Relaxed structures: PdNb2S6

Biaxial strain was applied to PdNb2S6 in the (010) plane. Positive strain is tensile. The atoms and the rest of the lattice relaxed, so that the only stress is the imposed one.

PdNb2S6 (C2/m), relaxed in vdW-DF2 (SIESTA):
{"group": "C2/m", "cell": {"a": 12.409, "b": 3.382, "c": 10.483, "beta": 116.43}, "sites": [["Nb", "4i", 0.1865, 0.5, 0.2948], ["Pd", "2a", 0, 0, 0], ["S", "4i", 0.0155, 0, 0.2405], ["S", "4i", 0.16, 0.5, 0.5391], ["S", "4i", 0.2185, 0, 0.1321]]}

PdNb2S6 (C2/m), -1.2% biaxial strain in the (010) plane, relaxed in r2SCAN+D3(BJ) (our DFT code):
{"group": "C2/m", "cell": {"a": 11.662, "b": 3.286, "c": 9.819, "beta": 115.54}, "sites": [["Nb", "4i", 0.1849, 0.5, 0.2918], ["Pd", "2a", 0, 0, 0], ["S", "4i", 0.0102, 0, 0.2421], ["S", "4i", 0.1578, 0.5, 0.5402], ["S", "4i", 0.2201, 0, 0.125]]}

PdNb2S6 (C2/m), -1.2% biaxial strain in the (010) plane, relaxed in rVV10 (our DFT code):
{"group": "C2/m", "cell": {"a": 11.783, "b": 3.321, "c": 9.972, "beta": 115.55}, "sites": [["Nb", "4i", 0.1849, 0.5, 0.2917], ["Pd", "2a", 0, 0, 0], ["S", "4i", 0.0097, 0, 0.2421], ["S", "4i", 0.1569, 0.5, 0.5399], ["S", "4i", 0.2218, 0, 0.1262]]}

PdNb2S6 (C2/m), -1.2% biaxial strain in the (010) plane, relaxed in vdW-DF2 (SIESTA):
{"group": "C2/m", "cell": {"a": 12.256, "b": 3.393, "c": 10.355, "beta": 116.42}, "sites": [["Nb", "4i", 0.1866, 0.5, 0.2942], ["Pd", "2a", 0, 0, 0], ["S", "4i", 0.0144, 0, 0.2415], ["S", "4i", 0.1585, 0.5, 0.5387], ["S", "4i", 0.2203, 0, 0.1311]]}

PdNb2S6 (C2/m), +1.2% biaxial strain in the (010) plane, relaxed in r2SCAN+D3(BJ) (our DFT code):
{"group": "C2/m", "cell": {"a": 11.945, "b": 3.267, "c": 10.058, "beta": 115.54}, "sites": [["Nb", "4i", 0.1845, 0.5, 0.2931], ["Pd", "2a", 0, 0, 0], ["S", "4i", 0.012, 0, 0.2393], ["S", "4i", 0.1609, 0.5, 0.5409], ["S", "4i", 0.2162, 0, 0.1269]]}

PdNb2S6 (C2/m), +1.2% biaxial strain in the (010) plane, relaxed in rVV10 (our DFT code):
{"group": "C2/m", "cell": {"a": 12.069, "b": 3.297, "c": 10.214, "beta": 115.55}, "sites": [["Nb", "4i", 0.1845, 0.5, 0.2929], ["Pd", "2a", 0, 0, 0], ["S", "4i", 0.0115, 0, 0.2395], ["S", "4i", 0.1598, 0.5, 0.5405], ["S", "4i", 0.218, 0, 0.1281]]}

PdNb2S6 (C2/m), +1.2% biaxial strain in the (010) plane, relaxed in vdW-DF2 (SIESTA):
{"group": "C2/m", "cell": {"a": 12.554, "b": 3.372, "c": 10.606, "beta": 116.42}, "sites": [["Nb", "4i", 0.1864, 0.5, 0.2954], ["Pd", "2a", 0, 0, 0], ["S", "4i", 0.0166, 0, 0.2396], ["S", "4i", 0.1614, 0.5, 0.5395], ["S", "4i", 0.2168, 0, 0.133]]}

PdNb2S6 (C2/m), +2.4% biaxial strain in the (010) plane, relaxed in r2SCAN+D3(BJ) (our DFT code):
{"group": "C2/m", "cell": {"a": 12.087, "b": 3.258, "c": 10.177, "beta": 115.54}, "sites": [["Nb", "4i", 0.1843, 0.5, 0.2936], ["Pd", "2a", 0, 0, 0], ["S", "4i", 0.013, 0, 0.2381], ["S", "4i", 0.1626, 0.5, 0.5413], ["S", "4i", 0.2142, 0, 0.1278]]}

PdNb2S6 (C2/m), +2.4% biaxial strain in the (010) plane, relaxed in rVV10 (our DFT code):
{"group": "C2/m", "cell": {"a": 12.212, "b": 3.287, "c": 10.335, "beta": 115.55}, "sites": [["Nb", "4i", 0.1842, 0.5, 0.2934], ["Pd", "2a", 0, 0, 0], ["S", "4i", 0.0124, 0, 0.2383], ["S", "4i", 0.1614, 0.5, 0.5409], ["S", "4i", 0.2161, 0, 0.129]]}

PdNb2S6 (C2/m), +2.4% biaxial strain in the (010) plane, relaxed in vdW-DF2 (SIESTA):
{"group": "C2/m", "cell": {"a": 12.703, "b": 3.363, "c": 10.732, "beta": 116.42}, "sites": [["Nb", "4i", 0.1863, 0.5, 0.2959], ["Pd", "2a", 0, 0, 0], ["S", "4i", 0.0178, 0, 0.2387], ["S", "4i", 0.163, 0.5, 0.5401], ["S", "4i", 0.215, 0, 0.1339]]}

PdNb2S6 (C2/m), +2.4% biaxial strain in the (010) plane, other dimensions held, relaxed in r2SCAN+D3(BJ) (our DFT code):
{"group": "C2/m", "cell": {"a": 12.087, "b": 3.276, "c": 10.177, "beta": 115.54}, "sites": [["Nb", "4i", 0.1842, 0.5, 0.2937], ["Pd", "2a", 0, 0, 0], ["S", "4i", 0.0132, 0, 0.2383], ["S", "4i", 0.163, 0.5, 0.5415], ["S", "4i", 0.2142, 0, 0.1282]]}

PdNb2S6 (C2/m), +2.4% biaxial strain in the (010) plane, other dimensions held, relaxed in rVV10 (our DFT code):
{"group": "C2/m", "cell": {"a": 12.212, "b": 3.309, "c": 10.335, "beta": 115.55}, "sites": [["Nb", "4i", 0.1842, 0.5, 0.2935], ["Pd", "2a", 0, 0, 0], ["S", "4i", 0.0128, 0, 0.2385], ["S", "4i", 0.162, 0.5, 0.5412], ["S", "4i", 0.216, 0, 0.1294]]}

PdNb2S6 (C2/m), +2.4% biaxial strain in the (010) plane, other dimensions held, relaxed in vdW-DF2 (SIESTA):
{"group": "C2/m", "cell": {"a": 12.703, "b": 3.382, "c": 10.732, "beta": 116.42}, "sites": [["Nb", "4i", 0.1863, 0.5, 0.2959], ["Pd", "2a", 0, 0, 0], ["S", "4i", 0.0181, 0, 0.239], ["S", "4i", 0.1634, 0.5, 0.5403], ["S", "4i", 0.215, 0, 0.1342]]}
